Relaxed structures: MgVO3

A uniaxial stress strained MgVO3 along [001]. Positive strain is tensile. The atoms and the rest of the lattice relaxed, so that the only stress is the imposed one.

MgVO3 (Cmcm), -1% uniaxial strain along [001], spin-polarized, relaxed in HSE06:
{"group": "Cmcm", "cell": {"a": 5.257, "b": 10.12, "c": 5.165}, "sites": [["Mg", "4c", 0, 0.0759, 0.25], ["O", "4c", 0, 0.2679, 0.25], ["O", "8e", 0.2371, 0.5, 0], ["V", "4c", 0, 0.4294, 0.25]]}

MgVO3 (Cmcm), -1% uniaxial strain along [001], spin-polarized, relaxed in PBEsol:
{"group": "Cmcm", "cell": {"a": 5.238, "b": 10.188, "c": 5.166}, "sites": [["Mg", "4c", 0, 0.077, 0.25], ["O", "4c", 0, 0.2676, 0.25], ["O", "8e", 0.2368, 0.5, 0], ["V", "4c", 0, 0.4296, 0.25]]}

MgVO3 (Cmcm), -1% uniaxial strain along [001], spin-polarized, relaxed in r2SCAN:
{"group": "Cmcm", "cell": {"a": 5.252, "b": 10.147, "c": 5.174}, "sites": [["Mg", "4c", 0, 0.0755, 0.25], ["O", "4c", 0, 0.2665, 0.25], ["O", "8e", 0.2376, 0.5, 0], ["V", "4c", 0, 0.429, 0.25]]}

MgVO3 (Cmcm), -1% uniaxial strain along [001], spin-polarized, relaxed in HISS:
{"group": "Cmcm", "cell": {"a": 5.248, "b": 10.072, "c": 5.153}, "sites": [["Mg", "4c", 0, 0.0757, 0.25], ["O", "4c", 0, 0.2682, 0.25], ["O", "8e", 0.2367, 0.5, 0], ["V", "4c", 0, 0.4296, 0.25]]}

MgVO3 (Cmcm), -2% uniaxial strain along [001], spin-polarized, relaxed in HSE06:
{"group": "Cmcm", "cell": {"a": 5.258, "b": 10.163, "c": 5.113}, "sites": [["Mg", "4c", 0, 0.0768, 0.25], ["O", "4c", 0, 0.2678, 0.25], ["O", "8e", 0.2371, 0.5, 0], ["V", "4c", 0, 0.4288, 0.25]]}

MgVO3 (Cmcm), -2% uniaxial strain along [001], spin-polarized, relaxed in PBEsol:
{"group": "Cmcm", "cell": {"a": 5.24, "b": 10.231, "c": 5.114}, "sites": [["Mg", "4c", 0, 0.0781, 0.25], ["O", "4c", 0, 0.2676, 0.25], ["O", "8e", 0.237, 0.5, 0], ["V", "4c", 0, 0.4291, 0.25]]}

MgVO3 (Cmcm), -2% uniaxial strain along [001], spin-polarized, relaxed in r2SCAN:
{"group": "Cmcm", "cell": {"a": 5.253, "b": 10.191, "c": 5.122}, "sites": [["Mg", "4c", 0, 0.0765, 0.25], ["O", "4c", 0, 0.2664, 0.25], ["O", "8e", 0.2377, 0.5, 0], ["V", "4c", 0, 0.4284, 0.25]]}

MgVO3 (Cmcm), -2% uniaxial strain along [001], spin-polarized, relaxed in HISS:
{"group": "Cmcm", "cell": {"a": 5.248, "b": 10.116, "c": 5.101}, "sites": [["Mg", "4c", 0, 0.0766, 0.25], ["O", "4c", 0, 0.2681, 0.25], ["O", "8e", 0.2367, 0.5, 0], ["V", "4c", 0, 0.4289, 0.25]]}

MgVO3 (Cmcm), -3% uniaxial strain along [001], spin-polarized, relaxed in HSE06:
{"group": "Cmcm", "cell": {"a": 5.259, "b": 10.206, "c": 5.061}, "sites": [["Mg", "4c", 0, 0.0777, 0.25], ["O", "4c", 0, 0.2677, 0.25], ["O", "8e", 0.2372, 0.5, 0], ["V", "4c", 0, 0.4282, 0.25]]}

MgVO3 (Cmcm), -3% uniaxial strain along [001], spin-polarized, relaxed in PBEsol:
{"group": "Cmcm", "cell": {"a": 5.243, "b": 10.275, "c": 5.062}, "sites": [["Mg", "4c", 0, 0.0791, 0.25], ["O", "4c", 0, 0.2676, 0.25], ["O", "8e", 0.2372, 0.5, 0], ["V", "4c", 0, 0.4285, 0.25]]}

MgVO3 (Cmcm), -3% uniaxial strain along [001], spin-polarized, relaxed in r2SCAN:
{"group": "Cmcm", "cell": {"a": 5.255, "b": 10.235, "c": 5.069}, "sites": [["Mg", "4c", 0, 0.0775, 0.25], ["O", "4c", 0, 0.2664, 0.25], ["O", "8e", 0.2378, 0.5, 0], ["V", "4c", 0, 0.4278, 0.25]]}

MgVO3 (Cmcm), -3% uniaxial strain along [001], spin-polarized, relaxed in HISS:
{"group": "Cmcm", "cell": {"a": 5.248, "b": 10.159, "c": 5.049}, "sites": [["Mg", "4c", 0, 0.0775, 0.25], ["O", "4c", 0, 0.268, 0.25], ["O", "8e", 0.2368, 0.5, 0], ["V", "4c", 0, 0.4283, 0.25]]}

MgVO3 (Cmcm), -3% uniaxial strain along [001], other dimensions held, spin-polarized, relaxed in HSE06:
{"group": "Cmcm", "cell": {"a": 5.257, "b": 10.077, "c": 5.061}, "sites": [["Mg", "4c", 0, 0.0759, 0.25], ["O", "4c", 0, 0.2663, 0.25], ["O", "8e", 0.2374, 0.5, 0], ["V", "4c", 0, 0.4283, 0.25]]}

MgVO3 (Cmcm), -3% uniaxial strain along [001], other dimensions held, spin-polarized, relaxed in PBEsol:
{"group": "Cmcm", "cell": {"a": 5.236, "b": 10.142, "c": 5.062}, "sites": [["Mg", "4c", 0, 0.0771, 0.25], ["O", "4c", 0, 0.2662, 0.25], ["O", "8e", 0.2373, 0.5, 0], ["V", "4c", 0, 0.4286, 0.25]]}

MgVO3 (Cmcm), -3% uniaxial strain along [001], other dimensions held, spin-polarized, relaxed in r2SCAN:
{"group": "Cmcm", "cell": {"a": 5.252, "b": 10.102, "c": 5.069}, "sites": [["Mg", "4c", 0, 0.0755, 0.25], ["O", "4c", 0, 0.265, 0.25], ["O", "8e", 0.2379, 0.5, 0], ["V", "4c", 0, 0.4279, 0.25]]}

MgVO3 (Cmcm), -3% uniaxial strain along [001], other dimensions held, spin-polarized, relaxed in HISS:
{"group": "Cmcm", "cell": {"a": 5.248, "b": 10.028, "c": 5.049}, "sites": [["Mg", "4c", 0, 0.0756, 0.25], ["O", "4c", 0, 0.2666, 0.25], ["O", "8e", 0.2369, 0.5, 0], ["V", "4c", 0, 0.4284, 0.25]]}
